FePd4 (R-3m)

FePd4 was built from FeCu4 (R-3m) by replacing Cu by Pd.

How was it computed?
The DFT code relaxed the cell in PBE, with the DFT code's soft PAW datasets, plane waves to 420 eV, Gaussian smearing of 0.1 eV. A copy was also relaxed with the machine-learned potential MACE-MPA-0.

Computing times, on virtual CPUs of a shared Intel Xeon (Granite Rapids) server
Method | k-points | One run
PBE | 17×17×17 | 2.2 min on 8 CPUs
MACE-MPA-0 | n/a | under 1 s on 1 CPU
One run is the wall time to compute the 5-atom cell from scratch, at fixed geometry with those k-points, plus any analysis of its bands, orbitals and charges, which differs between methods.

The density of states is a broadened average over interpolated bands, and can be 20% or more from the value at the Fermi level itself. Bulk FePd4 was computed with parallel spins. At its relaxed geometry under PBE, the lower of two antiparallel starts ends within 15 meV per magnetic atom, so the true order is left open.

Where are the atoms?
The crystal is trigonal (R-3m). Its primitive cell in POSCAR format:
FePd4
1.0
1.3834 2.3961 0
-1.3834 2.3961 0
0 -1.5974 11.1702
Fe Pd
1 4
Direct
0 0 0
0.3955 0.3955 0.1864
0.7987 0.7987 0.396
0.2013 0.2013 0.604
0.6045 0.6045 0.8136

What does the calculation predict?
Property | PBE | MACE-MPA-0
Formation energy (eV/atom) | −0.039 | −0.052
Spin moment per atom (μB) | 0.81 | n/a
Volume per atom (Å³) | 14.81 | 14.94
Bulk modulus (GPa) | n/a | 153
Density of states at E_F (states/eV per atom) | 1.18 | n/a

It has no band gap in PBE, and the states at the Fermi level are mainly Pd d.

What has been measured?
A sample of this composition has been made, with a cell that fits Fm-3m (Baba et al., 2021).

What is known of its stability?
At 0 K, MACE-MPA-0 finds no imaginary vibration in a supercell of 80 atoms.